Mg2PdAuAl (C2/c)

This crystal was modelled from Mg2Pd2Ga (Immm) by replacing Ga by Al, then replacing 50% of the Pd by Au in an ordered pattern.

Our DFT code relaxed the cell in r2SCAN, with our DFT code's soft PAW datasets, plane waves to 500 eV, Gaussian smearing of 0.1 eV. A copy was also relaxed with the hybrid HSE06 (our DFT code) and PBEsol (our DFT code).

Computing times, on virtual CPUs of a shared AMD EPYC server
Method | k-points | One run
r2SCAN (our DFT code) | 7×7×7 | 1.8 min on 1 CPU
r2SCAN (VASP) | 7×7×7 | not given
PBEsol (our DFT code) | 7×7×7 | 66 s on 1 CPU
LAK (VASP) | 7×7×7 | not given
OFR2 (VASP) | 7×7×7 | not given
HSE06 (our DFT code) | 7×7×7 | 98 s on 12 CPUs
One run is the wall time to compute the 10-atom cell from scratch, at fixed geometry with those k-points, plus any analysis of its bands, orbitals and charges, which differs between methods.

HSE06 tends to make a metal's bands too wide and its moments too large, so a GGA is often nearer to measurement. The density of states is a broadened average over interpolated bands, and can be 20% or more from the value at the Fermi level itself.

The crystal is monoclinic (C2/c). Its primitive cell in extended XYZ format, in Å:
10
Lattice="2.0819 2.7454 -3.9371 -2.0819 2.7454 3.9371 6.2512 -2.7454 3.9402" pbc="T T T"
Mg 2.084 2.723 -1.51
Mg 4.169 0.022 2.428
Mg 2.082 2.768 1.512
Mg 4.167 -0.022 5.451
Al 2.083 0 0.001
Al 6.25 0 0.002
Au 0 1.467 0
Au 2.085 1.278 3.939
Pd 4.167 1.348 0.002
Pd 0 4.143 0

At 0 K, r2SCAN finds no imaginary vibration at the zone centre.

Formation energy (eV/atom): r2SCAN gives −0.583, HSE06 gives −0.635, PBEsol gives −0.574
Volume per atom (Å³): r2SCAN gives 18.02, HSE06 gives 18.15, PBEsol gives 17.87
Bulk modulus (GPa): PBEsol gives 91
Density of states within 0.4 eV of E_F (states/eV per atom): r2SCAN gives 0.33, HSE06 gives 0.29, PBEsol gives 0.35
Shear modulus (GPa): PBEsol gives 36
Debye temperature from elasticity (K): PBEsol gives 290

It has no band gap in r2SCAN. It has none in HSE06 either. The force field EAM disagrees on the volume per atom, giving 19.77 Å³.